Tetragonal Ti2TaCo9 from first principles

The starting structure is that of TiCo3 (Pm-3m), with 1/3 of the Ti replaced by Ta in one ordered arrangement.

How was it computed?
GPAW relaxed the cell in PBEsol, with GPAW's PBE PAW data sets, plane waves to 650 eV, Gaussian smearing of 0.1 eV. A copy was also relaxed with the machine-learned potential PET-OMat-S and SCAN (VASP).

Computing times, on virtual CPUs of a shared server
Method | k-points | One run
PBEsol (GPAW) | 9×9×3 | 92 s on 8 CPUs
SCAN (VASP) | 9×9×3 | not given
PET-OMat-S | n/a | under 1 s on 1 CPU
One run is the wall time to compute the 12-atom cell from scratch, at fixed geometry with those k-points, plus any analysis of its bands, orbitals and charges, which differs between methods.

The density of states is a broadened average over interpolated bands, and can be 20% or more from the value at the Fermi level itself. The properties listed below are for a state with no moment on Co.

Where are the atoms?
The crystal is tetragonal (P4/mmm). Its primitive cell in JSON:
{"lattice_angstrom": [[3.5586, 0.0, 0.0], [0.0, 3.5586, 0.0], [0.0, 0.0, 10.6447]], "species": ["Ti", "Ti", "Co", "Co", "Co", "Co", "Co", "Co", "Co", "Co", "Co", "Ta"], "fractional": [[0.0, 0.0, 0.3362], [0.0, 0.0, 0.6638], [0.5, 0.5, 0.0], [0.5, 0.0, 0.1704], [0.0, 0.5, 0.1704], [0.5, 0.5, 0.3346], [0.5, 0.0, 0.5], [0.0, 0.5, 0.5], [0.5, 0.5, 0.6654], [0.5, 0.0, 0.8296], [0.0, 0.5, 0.8296], [0.0, 0.0, 0.0]]}

What is known of its stability?
At 0 K, PET-OMat-S finds no imaginary vibration in a supercell of 48 atoms.

What does the calculation predict?
Formation energy (eV/atom): PBEsol gives −0.282, PET-OMat-S gives −0.259, SCAN gives −0.149
Bulk modulus (GPa): PET-OMat-S gives 195
Density of states within 0.4 eV of E_F (states/eV per atom): PBEsol gives 1.24, SCAN gives 0.88